Relaxed structures: Zr5Ni4Al

A uniaxial stress strained Zr5Ni4Al along [110]. Positive strain is tensile. The atoms and the rest of the lattice relaxed, so that the only stress is the imposed one.

Zr5Ni4Al (P4/m), -1.6% uniaxial strain along [110], relaxed in r2SCAN (VASP):
{"group": "P2/m", "cell": {"a": 7.108, "b": 3.337, "c": 7.131, "beta": 91.06}, "sites": [["Al", "1g", 0.5, 0, 0.5], ["Ni", "2m", 0.1235, 0, 0.6314], ["Ni", "2m", 0.3678, 0, 0.1224], ["Zr", "1a", 0, 0, 0], ["Zr", "2n", 0.1863, 0.5, 0.3515], ["Zr", "2n", 0.3534, 0.5, 0.8104]]}

Zr5Ni4Al (P4/m), -1.6% uniaxial strain along [110], relaxed in PBEsol (GPAW):
{"group": "P2/m", "cell": {"a": 7.031, "b": 3.308, "c": 7.095, "beta": 91.12}, "sites": [["Al", "1g", 0.5, 0, 0.5], ["Ni", "2m", 0.124, 0, 0.6297], ["Ni", "2m", 0.3678, 0, 0.1212], ["Zr", "1a", 0, 0, 0], ["Zr", "2n", 0.1849, 0.5, 0.349], ["Zr", "2n", 0.3519, 0.5, 0.8102]]}

Zr5Ni4Al (P4/m), -0.8% uniaxial strain along [110], relaxed in r2SCAN (VASP):
{"group": "P2/m", "cell": {"a": 7.138, "b": 3.321, "c": 7.151, "beta": 90.53}, "sites": [["Al", "1g", 0.5, 0, 0.5], ["Ni", "2m", 0.1229, 0, 0.6317], ["Ni", "2m", 0.3678, 0, 0.1223], ["Zr", "1a", 0, 0, 0], ["Zr", "2n", 0.187, 0.5, 0.352], ["Zr", "2n", 0.353, 0.5, 0.8113]]}

Zr5Ni4Al (P4/m), -0.8% uniaxial strain along [110], relaxed in PBEsol (GPAW):
{"group": "P2/m", "cell": {"a": 7.071, "b": 3.294, "c": 7.099, "beta": 90.55}, "sites": [["Al", "1g", 0.5, 0, 0.5], ["Ni", "2m", 0.1229, 0, 0.6306], ["Ni", "2m", 0.3682, 0, 0.1216], ["Zr", "1a", 0, 0, 0], ["Zr", "2n", 0.1862, 0.5, 0.3498], ["Zr", "2n", 0.3512, 0.5, 0.8115]]}

Zr5Ni4Al (P4/m), +0.8% uniaxial strain along [110], relaxed in r2SCAN (VASP):
{"group": "P2/m", "cell": {"a": 7.188, "b": 3.292, "c": 7.197, "beta": 90.52}, "sites": [["Al", "1g", 0.5, 0, 0.5], ["Ni", "2m", 0.1221, 0, 0.6322], ["Ni", "2m", 0.3674, 0, 0.1217], ["Zr", "1a", 0, 0, 0], ["Zr", "2n", 0.187, 0.5, 0.3523], ["Zr", "2n", 0.3532, 0.5, 0.8115]]}

Zr5Ni4Al (P4/m), +0.8% uniaxial strain along [110], relaxed in PBEsol (GPAW):
{"group": "P2/m", "cell": {"a": 7.116, "b": 3.265, "c": 7.144, "beta": 90.55}, "sites": [["Al", "1g", 0.5, 0, 0.5], ["Ni", "2m", 0.1223, 0, 0.6309], ["Ni", "2m", 0.3677, 0, 0.121], ["Zr", "1a", 0, 0, 0], ["Zr", "2n", 0.1861, 0.5, 0.3499], ["Zr", "2n", 0.3513, 0.5, 0.8117]]}

Zr5Ni4Al (P4/m), +1.6% uniaxial strain along [110], relaxed in r2SCAN (VASP):
{"group": "P2/m", "cell": {"a": 7.208, "b": 3.279, "c": 7.226, "beta": 91.05}, "sites": [["Al", "1g", 0.5, 0, 0.5], ["Ni", "2m", 0.122, 0, 0.6322], ["Ni", "2m", 0.3669, 0, 0.1212], ["Zr", "1a", 0, 0, 0], ["Zr", "2n", 0.1861, 0.5, 0.352], ["Zr", "2n", 0.3538, 0.5, 0.8109]]}

Zr5Ni4Al (P4/m), +1.6% uniaxial strain along [110], relaxed in PBEsol (GPAW):
{"group": "P2/m", "cell": {"a": 7.124, "b": 3.253, "c": 7.181, "beta": 91.11}, "sites": [["Al", "1g", 0.5, 0, 0.5], ["Ni", "2m", 0.1228, 0, 0.6303], ["Ni", "2m", 0.3669, 0, 0.1201], ["Zr", "1a", 0, 0, 0], ["Zr", "2n", 0.1847, 0.5, 0.3492], ["Zr", "2n", 0.352, 0.5, 0.8107]]}

Zr5Ni4Al (P4/m), +1.6% uniaxial strain along [110], other dimensions held, relaxed in r2SCAN (VASP):
{"group": "P2/m", "cell": {"a": 7.226, "b": 3.306, "c": 7.226, "beta": 90.91}, "sites": [["Al", "1g", 0.5, 0, 0.5], ["Ni", "2m", 0.1217, 0, 0.3673], ["Ni", "2m", 0.3678, 0, 0.8779], ["Zr", "1a", 0, 0, 0], ["Zr", "2n", 0.1888, 0.5, 0.646], ["Zr", "2n", 0.3525, 0.5, 0.1864]]}

Zr5Ni4Al (P4/m), +1.6% uniaxial strain along [110], other dimensions held, relaxed in PBEsol (GPAW):
{"group": "P2/m", "cell": {"a": 7.165, "b": 3.279, "c": 7.165, "beta": 90.91}, "sites": [["Al", "1g", 0.5, 0, 0.5], ["Ni", "2m", 0.1211, 0, 0.3679], ["Ni", "2m", 0.3688, 0, 0.878], ["Zr", "1a", 0, 0, 0], ["Zr", "2n", 0.1885, 0.5, 0.648], ["Zr", "2n", 0.3502, 0.5, 0.1856]]}
